Computed properties of Pt2CoAl2Ge (I4mm)

Pt2CoAl2Ge was built from Ir2CoAl3 (P4/mmm) by replacing Ir by Pt, then replacing 33.3% of the Al by Ge in an ordered pattern.

How was it computed?
The geometry is from r2SCAN (500 eV cutoff) under symmetry constraints. Values from PBEsol and the machine-learned potential MACE-MPA-0 follow a separate relaxation.

Computing times, on virtual CPUs of a shared AMD EPYC server
Method | k-points | One run
r2SCAN | 7×7×7 | 2.7 min on 1 CPU
PBEsol | 7×7×7 | 1.8 min on 1 CPU
MACE-MPA-0 | n/a | under 1 s on 1 CPU
PBEsol+DMFT (w2dynamics) | 8×8×8 | not given
One run is the wall time to compute the 12-atom cell from scratch, at fixed geometry with those k-points, plus any analysis of its bands, orbitals and charges, which differs between methods. DMFT's k-points and times are for primitive cells, which can have fewer atoms, and one run covers its bands and all the iterations of its loop.

A machine-learned potential finds that this structure, once disturbed, distorts and gains at least 64 meV per atom. r2SCAN tends to overstate a metal's moments. The density of states is a broadened average over interpolated bands, and can be 20% or more from the value at the Fermi level itself. Bulk Pt2CoAl2Ge was computed with parallel spins. At its relaxed geometry under PBEsol, one antiparallel start ends within 15 meV per magnetic atom, so the true order is left open. That test may not hold for r2SCAN, which finds much larger moments.

Where are the atoms?
The crystal is tetragonal, I4mm (No. 107), with a = 4.164 Å, c = 19.143 Å. Its sites are Ge 2a (0, 0, 0.2513), 2a (0, 0, 0.5667); Al 2a (0, 0, 0.7493), 2a (0, 0, 0.0740), 2a (0, 0, 0.4254), 2a (0, 0, 0.9284); Co 4b (0, 1/2, 0.0012); Pt 4b (0, 1/2, 0.1565), 4b (0, 1/2, 0.3448).

What is known of its stability?
At 0 K, r2SCAN finds a vibration that is very soft or unstable.

What does the calculation predict?
Method | Formation energy (eV/atom) | Spin moment per atom (μB) | Volume per atom (Å³) | Density of states within 0.4 eV of E_F (states/eV per atom)
r2SCAN | −0.520 | 0.15 | 13.83 | 0.42
PBEsol | −0.561 | 0.10 | 13.69 | 0.51
MACE-MPA-0 | −0.559 | n/a | 13.90 | n/a

It has no band gap in r2SCAN. Dynamical mean-field theory (PBEsol+DMFT in w2dynamics; U = 7.3 eV and J = 0.88 eV on Co d) describes the paramagnet at 600 K. Such results depend on U and J. The paramagnet is a Fermi liquid. It has a mass enhancement of 1.4 and no large unscreened d moment.